Tetragonal TiCu2Al2 from first principles

The starting structure is that of Al (Fm-3m), with 1/5 of the Al replaced by Ti and 2/5 of the Al replaced by Cu in one ordered arrangement.

How was it computed?
Our DFT code relaxed the cell in r2SCAN, with our DFT code's soft PAW datasets, plane waves to 500 eV, Gaussian smearing of 0.1 eV. A copy was also relaxed with the hybrid HSE06 (our DFT code) and PBEsol (our DFT code).

Computing times, on virtual CPUs of a shared AMD EPYC server
Method | k-points | One run
r2SCAN (our DFT code) | 12×12×12 | 1.9 min on 1 CPU
r2SCAN (VASP) | 12×12×12 | not given
PBEsol (our DFT code) | 12×12×12 | 74 s on 1 CPU
SCAN+rVV10 (VASP) | 12×12×12 | not given
r2SCAN+rVV10 (our DFT code) | 12×12×12 | 60 s on 1 CPU
HSE06 (our DFT code) | 10×10×10 | 2.2 min on 12 CPUs
PBEsol+DMFT (w2dynamics) | 14×14×14 | not given
One run is the wall time to compute the 5-atom cell from scratch, at fixed geometry with those k-points, plus any analysis of its bands, orbitals and charges, which differs between methods. DMFT's k-points and times are for primitive cells, which can have fewer atoms, and one run covers its bands and all the iterations of its loop.

r2SCAN tends to overstate a metal's moments. HSE06 tends to make a metal's bands too wide and its moments too large, so a GGA is often nearer to measurement. Bulk TiCu2Al2 was computed with parallel spins. At its relaxed geometry under PBEsol, one antiparallel start ends within 15 meV per magnetic atom, so the true order is left open.

Where are the atoms?
The crystal is tetragonal (I4/mmm). Its primitive cell in POSCAR format:
TiCu2Al2
1.0
-3.0143 0 0
0 3.0143 0
1.5071 -1.5071 -7.7278
Al Ti Cu
2 1 2
Direct
0.3073 0.3073 0.6146
0.6927 0.6927 0.3854
0.5 0.5 0
0.8904 0.8904 0.7809
0.1096 0.1096 0.2191

What does the calculation predict?
Property | Method and value
Formation energy (eV/atom) | r2SCAN gives −0.187, HSE06 gives −0.159, PBEsol gives −0.160
Spin moment per atom (μB) | r2SCAN gives 0.17, HSE06 gives 0.19, PBEsol gives 0.15
Volume per atom (Å³) | r2SCAN gives 14.04, HSE06 gives 14.33, PBEsol gives 13.95
Bulk modulus (GPa) | HSE06 gives 115, PBEsol gives 124

It has no band gap in r2SCAN. It has none in HSE06 either. The force field EAM has no result, as it relaxes the parent to another structure. Dynamical mean-field theory (PBEsol+DMFT in w2dynamics; U = 3.7 eV and J = 0.57 eV on Ti d) describes the paramagnet at 600 K. Such results depend on U and J. The paramagnet is a metal whose quasiparticles are damped, so its mass enhancement is rough. It has a mass enhancement of 1.5 and no large unscreened d moment.

What is known of its stability?
At 0 K, r2SCAN finds no imaginary vibration at the zone centre, though the machine-learned potential MACE-MPA-0 finds almost no stiffness against one strain.